Computed properties of AlGaTa2O8 (Cm)

This crystal was derived from InTaO4 (C2/m) by replacing 50% of the In by Fe in an ordered pattern, then replacing Fe by Ga, then replacing In by Al.

Method
VASP relaxed the cell in HSE06, with PBE PAW potentials (O, Al, Ga_d, Ta_pv), a 520 eV cutoff, Gaussian smearing of 0.02 eV, 25% exact exchange screened at 0.2 1/Å, and energies, forces and stresses corrected to twice the k-points along each axis by r2SCAN's change. A copy was also relaxed with r2SCAN (VASP) and the machine-learned potential MACE-MPA-0.

Computing times, on virtual CPUs of a shared Intel Xeon server
Method | k-points | One run
HSE06 (VASP) | 3×3×2 | 7.6 min on 16 CPUs
r2SCAN (VASP) | 7×7×4 | 2.8 min on 6 CPUs
HSE06+BSE (VASP) | 6×6×4 | 26 min on 16 CPUs
MACE-MPA-0 | n/a | under 1 s on 1 CPU
One run is the wall time to compute the 12-atom cell from scratch, at fixed geometry with those k-points, plus any analysis of its bands, orbitals and charges, which differs between methods. Semilocal runs correct the energies, forces and stresses of HSE06 (VASP) for a coarse k-mesh, and a single run's time leaves them out. The time of a method with +BSE in its name includes its semilocal bands and screening, but not the run whose gap it borrows.

The HSE06 k-mesh is coarse, which can put its gap about 0.1 eV off.

Structure
The crystal is monoclinic (Cm). Its primitive cell in fractional coordinates:
a, b, c = 6.444, 6.444, 6.519 Å; α, β, γ = 106.89°, 106.89°, 34.25°
O 0.0544 0.0544 0.3689
O 0.9426 0.9426 0.6362
O 0.1381 0.1381 0.0164
O 0.8587 0.8587 0.9768
O 0.2621 0.2621 0.6497
O 0.7428 0.7428 0.3624
O 0.3633 0.3633 0.2952
O 0.6417 0.6417 0.7001
Ga 0.1975 0.1975 0.316
Al 0.8009 0.8009 0.6845
Ta 0.1043 0.1043 0.727
Ta 0.8936 0.8936 0.2669

Properties
Property | Method and value
Band gap (eV) | HSE06 gives 5.68, r2SCAN gives 4.55
Formation energy (eV/atom) | HSE06 gives −2.825, r2SCAN gives −2.966
Volume per atom (Å³) | HSE06 gives 12.10, r2SCAN gives 12.15, MACE-MPA-0 gives 12.55
Bulk modulus (GPa) | MACE-MPA-0 gives 168

In HSE06 the gap is indirect; the conduction edge is mainly Ta d. Excitons were added by the Bethe-Salpeter equation (HSE06+BSE, in VASP), on r2SCAN bands moved rigidly to the gap of HSE06. In tests, such excitons' binding energies lay 10 to 90% above those of published calculations. The ions are held still. In a polar crystal their screening weakens the real binding, at times severalfold if it is well under 1 eV. The equation's k-mesh and limited bands can put its refractive index 5% off, or 10% near the absorption edge. HSE06's gap is often 1 to 3 eV too narrow in a wide-gap crystal, and about 1 eV in a thin film, which puts the excitons too low by as much, and an index up to 15% too high. In HSE06+BSE, the lowest direct exciton's binding energy is 1.38 eV, the lowest bright exciton's energy is 4.96 eV and the mean refractive index at 589 nm is 1.99. The binding energy counts from the smallest direct gap, and that exciton is dark or weak.

Stability
At 0 K, MACE-MPA-0 finds no imaginary vibration at the zone centre.